Relaxed structures: Pt3Al

One point defect at a time was put into Pt3Al: Al vacancy; Pt vacancy (site 2 of 3). The perfect cell has 32 atoms. Its lattice was held, and the atoms relaxed.

A neutral Al vacancy in Pt3Al (P4/mbm), 32-atom cell, relaxed in PBEsol (VASP):
{"group": "Imm2", "cell": {"a": 7.71, "b": 7.71, "c": 15.663}, "sites": [["Al", "2a", 0, 0, 0.1303], ["Al", "2a", 0, 0, 0.3685], ["Al", "2a", 0, 0, 0.6344], ["Al", "2b", 0, 0.5, 0.1348], ["Al", "2b", 0, 0.5, 0.3672], ["Al", "2b", 0, 0.5, 0.6338], ["Al", "2b", 0, 0.5, 0.8671], ["Pt", "4c", 0.1868, 0.5, 0.0001], ["Pt", "4c", 0.1908, 0.5, 0.499], ["Pt", "4c", 0.2405, 0, 0.7512], ["Pt", "4c", 0.2424, 0, 0.2501], ["Pt", "4d", 0, 0.1846, 0.9961], ["Pt", "4d", 0, 0.1889, 0.5008], ["Pt", "4d", 0, 0.2555, 0.7513], ["Pt", "4d", 0, 0.2577, 0.2503], ["Pt", "8e", 0.2489, 0.2492, 0.1227], ["Pt", "8e", 0.2495, 0.2495, 0.8766]]}

A neutral Pt vacancy (site 2 of 3) in Pt3Al (P4/mbm), 32-atom cell, relaxed in PBEsol (VASP):
{"group": "I4", "cell": {"a": 7.71, "c": 15.663}, "sites": [["Al", "8c", 0.2442, 0.246, 0.1179], ["Al", "8c", 0.2494, 0.7495, 0.3819], ["Pt", "2a", 0, 0, 0.3727], ["Pt", "2a", 0, 0, 0.6267], ["Pt", "2a", 0, 0, 0.8742], ["Pt", "4b", 0, 0.5, 0.1271], ["Pt", "4b", 0, 0.5, 0.3725], ["Pt", "8c", 0.0095, 0.2469, 0.0019], ["Pt", "8c", 0.0098, 0.2507, 0.5001], ["Pt", "8c", 0.0582, 0.7548, 0.2486], ["Pt", "8c", 0.0591, 0.7496, 0.7496]]}
